Ta5NbS4O4 (Pm)

Ta5NbS4O4 was derived from Nb3S2O2 (Pm; itself made from Nb3S4 by substitution) by replacing 83.3% of the Nb by Ta in an ordered pattern.

How was it computed?
PBE: plane-wave DFT (VASP), gave the structure

Computing times, on virtual CPUs of a shared server
Method | k-points | One run
PBE (VASP) | 4×10×4 | 3.3 min on 8 CPUs
One run is the wall time to compute the 14-atom cell from scratch, at fixed geometry with those k-points, plus any analysis of its bands, orbitals and charges, which differs between methods.

A machine-learned potential finds that this structure, once disturbed, distorts and gains at least 16 meV per atom. The density of states is a broadened average over interpolated bands, and can be 20% or more from the value at the Fermi level itself. The formation energy's elemental references include the S8 molecule.

Where are the atoms?
The crystal is monoclinic (Pm). Its primitive cell in fractional coordinates:
a, b, c = 9.985, 3.139, 9.143 Å; α, β, γ = 90°, 124.24°, 90°
O 0.6731 0.5 0.0585
O 0.6087 0 0.7235
O 0.0114 0.5 0.6193
O 0.3384 0.5 0.6752
S 0.0423 0 0.2909
S 0.3435 0.5 0.2785
S 0.288 0 0.9378
S 0.6941 0 0.3924
Nb 0.3595 0 0.488
Ta 0.8835 0.5 0.3404
Ta 0.4984 0.5 0.1377
Ta 0.5102 0 0.892
Ta 0.1413 0 0.6092
Ta 0.6076 0.5 0.5566

What does the calculation predict?
Formation energy (eV/atom): PBE gives −1.358
Volume per atom (Å³): PBE gives 16.92
Density of states within 0.4 eV of E_F (states/eV per atom): PBE gives 0.37

It has no band gap in PBE, and the states at the Fermi level are mainly Ta d. The machine-learned potential SevenNet-l3i5 has no result, as it relaxes the crystal to another structure.